Computed properties of InAlSe2 (C2/c)

The starting structure is a calculated one from the Alexandria database (agm003034464).

How was it computed?
VASP relaxed the cell in PBEsol, with PBE PAW potentials (Al, Se, In_d), a 450 eV cutoff, Gaussian smearing of 0.02 eV. A copy was also relaxed with the machine-learned potential PET-OMAD-S, r2SCAN (VASP) and SG4 (VASP).

Computing times, on virtual CPUs of a shared Intel Xeon server
Method | k-points | One run
PBEsol (VASP) | 5×5×6 | 2.7 min on 1 CPU
SG4 (VASP) | 5×5×6 | 3 min on 1 CPU
r2SCAN (VASP) | 5×5×6 | 3.5 min on 2 CPUs
PET-OMAD-S | n/a | under 1 s on 1 CPU
One run is the wall time to compute the 8-atom cell from scratch, at fixed geometry with those k-points, plus any analysis of its bands, orbitals and charges, which differs between methods.

SG4 is a GGA for solids, built on the semiclassical atom's expansion to fourth order. SG4 typically makes a semiconductor's gap 1.2 eV too narrow.

Where are the atoms?
The crystal is monoclinic (C2/c). Its primitive cell in extended XYZ format, in Å:
8
Lattice="5.0835 -4.0545 -0.1168 5.0835 4.0545 -0.1168 -3.6693 0 4.9653" pbc="T T T"
Al 4.166 0.045 1.125
Al 2.332 -0.045 3.607
Se 4.324 -1.311 3.12
Se 2.174 1.311 1.612
Se 0.339 -1.311 4.095
Se 6.158 1.311 0.637
In 4.166 -3.711 1.125
In 2.332 3.711 3.607

Al has 4 Se at 2.41 to 2.42 Å.

What does the calculation predict?
Property | PBEsol | PET-OMAD-S | r2SCAN | SG4
Band gap (eV) | 0.00 | n/a | 0.60 | 0.00
Formation energy (eV/atom) | −0.644 | −0.647 | −0.812 | −0.605
Volume per atom (Å³) | 25.15 | 25.06 | 27.32 | 24.11
Bulk modulus (GPa) | 22 | 23 | n/a | n/a
Shear modulus (GPa) | 13 | 12 | n/a | n/a
Debye temperature from elasticity (K) | 185 | 173 | n/a | n/a
Highest TO phonon at Γ (cm⁻¹) | 405 | 401 | 424 | n/a

It has no band gap in PBEsol.

What is known of its stability?
At 0 K, PBEsol finds a vibration that is very soft or unstable, though r2SCAN finds no imaginary vibration at the zone centre.